Crystal record: InAlS2 (C2)

The starting structure is a calculated one from the Alexandria database (agm003033948).

How was it computed?
We optimised the atoms and lattice with plane-wave PBEsol in our DFT code, keeping the symmetry. We then ran the hybrid HSE06 (VASP) on the result. For comparison we relaxed it with r2SCAN (our DFT code).

Computing times, on virtual CPUs of a shared AMD EPYC server
Method | k-points | One run
PBEsol (our DFT code) | 5×5×4 | 38 s on 1 CPU
r2SCAN (our DFT code) | 5×5×4 | 39 s on 1 CPU
PBE0 (our DFT code) | 3×3×2 | 57 s on 1 CPU
HSE06 (VASP) | 3×3×2 | not given
One run is the wall time to compute the 8-atom cell from scratch, at fixed geometry with those k-points, plus any analysis of its bands, orbitals and charges, which differs between methods.

The formation energy's elemental references include the S8 molecule. A review of the runs doubts the band gap and volume per atom from r2SCAN (our DFT code), as this method may have relaxed the cell to another structure than the given one.

Where are the atoms?
data_InAlS2
_symmetry_space_group_name_H-M 'C2'
_symmetry_Int_Tables_number 5
_cell_length_a 10.787
_cell_length_b 5.806
_cell_length_c 7.009
_cell_angle_alpha 90
_cell_angle_beta 112.06
_cell_angle_gamma 90
loop_
_atom_site_label
_atom_site_fract_x
_atom_site_fract_y
_atom_site_fract_z
Al1 0 0.4394 0
Al2 0 0.9368 0
S1 0.0479 0.6883 0.2659
S2 0.1703 0.1905 0.0472
In1 0.1681 0.0654 0.642

What is known of its stability?
At 0 K, PBEsol finds no imaginary vibration at the zone centre, though r2SCAN finds a vibration that is very soft or unstable. The machine-learned potential PET-MAD-S 1.6 relaxes the crystal into a higher symmetry, or very nearly so.

What does the calculation predict?
Property | Method and value
Band gap (eV) | PBEsol gives 1.32, HSE06 gives 1.90, r2SCAN gives 2.05
Formation energy (eV/atom) | PBEsol gives −0.754, r2SCAN gives −0.931
Volume per atom (Å³) | PBEsol gives 25.43, r2SCAN gives 26.49
Mean static permittivity | PBEsol gives 20.9

In PBEsol the gap is indirect; the valence edge is mainly S p and In s; the conduction edge is mainly In p. LDA in the program GPAW disagrees on the volume per atom, giving 23.21 Å³. MS-B86bl in the program VASP has no result, as it relaxes the crystal to another structure.